Relaxed structures: Ba2LaTaO6

A uniaxial stress strained Ba2LaTaO6 along [100]. Positive strain is tensile. The atoms and the rest of the lattice relaxed, so that the only stress is the imposed one.

Ba2LaTaO6 (C2/m), relaxed in r2SCAN (VASP):
{"group": "C2/m", "cell": {"a": 10.534, "b": 6.094, "c": 6.168, "beta": 125.16}, "sites": [["Ba", "4i", 0.2479, 0, 0.7413], ["La", "2a", 0, 0, 0], ["O", "4i", 0.2266, 0.5, 0.798], ["O", "8j", 0.0393, 0.2686, 0.314], ["Ta", "2d", 0, 0.5, 0.5]]}

Ba2LaTaO6 (C2/m), -1% uniaxial strain along [100], relaxed in r2SCAN (VASP):
{"group": "C2/m", "cell": {"a": 10.429, "b": 6.104, "c": 6.158, "beta": 124.67}, "sites": [["Ba", "4i", 0.2471, 0, 0.7395], ["La", "2a", 0, 0, 0], ["O", "4i", 0.2264, 0.5, 0.7977], ["O", "8j", 0.0406, 0.2685, 0.3151], ["Ta", "2d", 0, 0.5, 0.5]]}

Ba2LaTaO6 (C2/m), -1% uniaxial strain along [100], relaxed in PBEsol (VASP):
{"group": "C2/m", "cell": {"a": 10.338, "b": 6.055, "c": 6.123, "beta": 124.55}, "sites": [["Ba", "4i", 0.2466, 0, 0.7373], ["La", "2a", 0, 0, 0], ["O", "4i", 0.2265, 0.5, 0.8037], ["O", "8j", 0.0444, 0.2672, 0.3187], ["Ta", "2d", 0, 0.5, 0.5]]}

Ba2LaTaO6 (C2/m), -0.5% uniaxial strain along [100], relaxed in r2SCAN (VASP):
{"group": "C2/m", "cell": {"a": 10.481, "b": 6.099, "c": 6.163, "beta": 124.92}, "sites": [["Ba", "4i", 0.2475, 0, 0.7404], ["La", "2a", 0, 0, 0], ["O", "4i", 0.2265, 0.5, 0.7978], ["O", "8j", 0.0399, 0.2686, 0.3146], ["Ta", "2d", 0, 0.5, 0.5]]}

Ba2LaTaO6 (C2/m), -0.5% uniaxial strain along [100], relaxed in PBEsol (VASP):
{"group": "C2/m", "cell": {"a": 10.39, "b": 6.051, "c": 6.128, "beta": 124.81}, "sites": [["Ba", "4i", 0.2471, 0, 0.7383], ["La", "2a", 0, 0, 0], ["O", "4i", 0.2267, 0.5, 0.8039], ["O", "8j", 0.0438, 0.2673, 0.3183], ["Ta", "2d", 0, 0.5, 0.5]]}

Ba2LaTaO6 (C2/m), +0.5% uniaxial strain along [100], relaxed in r2SCAN (VASP):
{"group": "C2/m", "cell": {"a": 10.587, "b": 6.089, "c": 6.174, "beta": 125.41}, "sites": [["Ba", "4i", 0.2482, 0, 0.7422], ["La", "2a", 0, 0, 0], ["O", "4i", 0.2267, 0.5, 0.7981], ["O", "8j", 0.0386, 0.2687, 0.3135], ["Ta", "2d", 0, 0.5, 0.5]]}

Ba2LaTaO6 (C2/m), +0.5% uniaxial strain along [100], relaxed in PBEsol (VASP):
{"group": "C2/m", "cell": {"a": 10.495, "b": 6.042, "c": 6.139, "beta": 125.31}, "sites": [["Ba", "4i", 0.248, 0, 0.7402], ["La", "2a", 0, 0, 0], ["O", "4i", 0.227, 0.5, 0.8043], ["O", "8j", 0.0426, 0.2674, 0.3173], ["Ta", "2d", 0, 0.5, 0.5]]}

Ba2LaTaO6 (C2/m), +1% uniaxial strain along [100], relaxed in r2SCAN (VASP):
{"group": "C2/m", "cell": {"a": 10.615, "b": 6.084, "c": 6.18, "beta": 125.47}, "sites": [["Ba", "4i", 0.2485, 0, 0.7539], ["La", "2a", 0, 0, 0], ["O", "4i", 0.2268, 0.5, 0.6554], ["O", "8j", 0.0379, 0.2687, 0.7629], ["Ta", "2d", 0, 0.5, 0.5]]}

Ba2LaTaO6 (C2/m), +1% uniaxial strain along [100], relaxed in PBEsol (VASP):
{"group": "C2/m", "cell": {"a": 10.547, "b": 6.037, "c": 6.145, "beta": 125.56}, "sites": [["Ba", "4i", 0.2484, 0, 0.7411], ["La", "2a", 0, 0, 0], ["O", "4i", 0.2272, 0.5, 0.8045], ["O", "8j", 0.042, 0.2675, 0.3169], ["Ta", "2d", 0, 0.5, 0.5]]}

Ba2LaTaO6 (C2/m), +1% uniaxial strain along [100], other dimensions held, relaxed in r2SCAN (VASP):
{"group": "C2/m", "cell": {"a": 10.639, "b": 6.094, "c": 6.189, "beta": 125.43}, "sites": [["Ba", "4i", 0.2481, 0, 0.7422], ["La", "2a", 0, 0, 0], ["O", "4i", 0.2265, 0.5, 0.7968], ["O", "8j", 0.0379, 0.2687, 0.313], ["Ta", "2d", 0, 0.5, 0.5]]}

Ba2LaTaO6 (C2/m), +1% uniaxial strain along [100], other dimensions held, relaxed in PBEsol (VASP):
{"group": "C2/m", "cell": {"a": 10.547, "b": 6.046, "c": 6.153, "beta": 125.33}, "sites": [["Ba", "4i", 0.2479, 0, 0.7401], ["La", "2a", 0, 0, 0], ["O", "4i", 0.2268, 0.5, 0.8031], ["O", "8j", 0.042, 0.2674, 0.3169], ["Ta", "2d", 0, 0.5, 0.5]]}
